Relaxed structures: MgH2

Films of MgH2 with (100) faces were cut to different thicknesses. Each has the bulk's composition, and bare surfaces. The in-plane lattice was held at the bulk's, and all atoms relaxed.

MgH2 (P42/mnm), relaxed in PBE (VASP):
{"group": "P4_2/mnm", "cell": {"a": 4.508, "c": 3.008}, "sites": [["H", "4f", 0.1956, 0.8044, 0.5], ["Mg", "2a", 0, 0, 0]]}

The (100) surface of MgH2 (P42/mnm), 6.8 Å film, relaxed in PBE (VASP):
9
Lattice="4.5083 0 0 0 3.0079 0 0 0 19.2723" pbc="T T F"
H 2.916 0 6.38
Mg 2.351 1.504 7.36
H 1.251 0 8.18
H 3.575 1.504 8.802
Mg 0 0 9.636
H 0.933 1.504 10.47
H 3.257 0 11.092
Mg 2.157 1.504 11.913
H 1.592 0 12.892

The (100) surface of MgH2 (P42/mnm), 9.0 Å film, relaxed in PBE (VASP):
12
Lattice="4.5083 0 0 0 3.0079 0 0 0 21.5264" pbc="T T F"
H 2.954 0 6.373
Mg 2.399 1.504 7.356
H 1.302 0 8.182
H 3.622 1.504 8.796
Mg 0.058 0 9.637
H 0.936 1.504 10.506
H 3.19 0 11.02
Mg 2.312 1.504 11.89
H 1.368 0 12.73
H 3.556 1.504 13.344
Mg 0.145 0 14.17
H 0.7 1.504 15.154

The (100) surface of MgH2 (P42/mnm), 11.3 Å film, relaxed in PBE (VASP):
15
Lattice="4.5083 0 0 0 3.0079 0 0 0 23.7805" pbc="T T F"
H 2.906 0 6.369
Mg 2.353 1.504 7.353
H 1.259 0 8.183
H 3.58 1.504 8.79
Mg 0.01 0 9.634
H 0.888 1.504 10.506
H 3.145 0 11.017
Mg 2.254 1.504 11.89
H 1.363 0 12.764
H 3.621 1.504 13.274
Mg 4.499 0 14.146
H 0.928 1.504 14.99
H 3.249 0 15.597
Mg 2.155 1.504 16.427
H 1.602 0 17.411

The (100) surface of MgH2 (P42/mnm), 13.5 Å film, relaxed in PBE (VASP):
18
Lattice="4.5083 0 0 0 3.0079 0 0 0 26.0347" pbc="T T F"
H 2.935 0 6.368
Mg 2.383 1.504 7.353
H 1.29 0 8.184
H 3.612 1.504 8.788
Mg 0.04 0 9.634
H 0.916 1.504 10.508
H 3.173 0 11.012
Mg 2.287 1.504 11.888
H 1.396 0 12.764
H 3.65 1.504 13.271
Mg 0.033 0 14.146
H 0.919 1.504 15.022
H 3.17 0 15.527
Mg 2.294 1.504 16.401
H 1.358 0 17.246
H 3.544 1.504 17.851
Mg 0.129 0 18.682
H 0.681 1.504 19.667
